Computed properties of Sr2In3Sn (Cm)

The starting structure is a calculated one from the Alexandria database (agm005818339).

The DFT code relaxed the cell in r2SCAN, with the DFT code's soft PAW datasets, plane waves to 500 eV, Gaussian smearing of 0.1 eV. A copy was also relaxed with the hybrid HSE06.

Computing times, on virtual CPUs of a shared AMD EPYC server
Method | k-points | One run
r2SCAN | 9×9×7 | 3.3 min on 1 CPU
r2SCAN+SOC | 9×9×7 | 2.5 min on 4 CPUs
HSE06 | 7×7×6 | 83 s on 6 CPUs
One run is the wall time to compute the 6-atom cell from scratch, at fixed geometry with those k-points, plus any analysis of its bands, orbitals and charges, which differs between methods.

The plasma energy is the unscreened one, from the bands' slopes on the Fermi surface, which was sampled on a fine grid of its own, and not on the k-mesh. It is not the plasmon's energy, which is shifted by transitions between bands. Among metals that have been measured, Drude fits to optical data mostly come within 10% of such values for simple and noble metals. They are up to about 40% lower for transition metals and their compounds, and lower still for strongly correlated ones. The mean over directions is a root mean square. The resistivity is only the part that phonons cause in a perfect, ordered crystal, by the Boltzmann equation with harmonic phonons and no thermal expansion. In tests, half of 74 compounds measured 1.1 to 2 times r2SCAN's value, or 1.2 to 2.1 times PBEsol's, in part from their defects. A quarter measured more, carbides often several times as much, and a few about a third less than was computed. The mean over directions is the inverse of the mean conductivity, and is near a polycrystal's value. HSE06 tends to make a metal's bands too wide and its moments too large, so a GGA is often nearer to measurement.

The crystal is monoclinic (Cm). Its primitive cell in POSCAR format:
Sr2In3Sn
1.0
6.0289 -2.4514 -0.0089
6.0289 2.4514 -0.0089
-5.0434 0 6.15
Sr In Sn
2 3 1
Direct
0.0022 0.0022 0.002
0.8856 0.8856 0.3809
0.6099 0.6099 0.4049
0.5977 0.5977 0.7708
0.2833 0.2833 0.6044
0.2853 0.2853 0.9902

Property | r2SCAN | HSE06
Formation energy (eV/atom) | −0.578 | −0.507
Volume per atom (Å³) | 30.26 | 30.39
Resistivity from phonons at 300 K (mean over directions), in μΩ cm | 74.5 | n/a
Drude plasma energy (mean over directions), in eV | 3.14 | n/a

It has no band gap in r2SCAN. It has none in HSE06 either.

At 0 K, r2SCAN finds no imaginary vibration in a supercell of 108 atoms.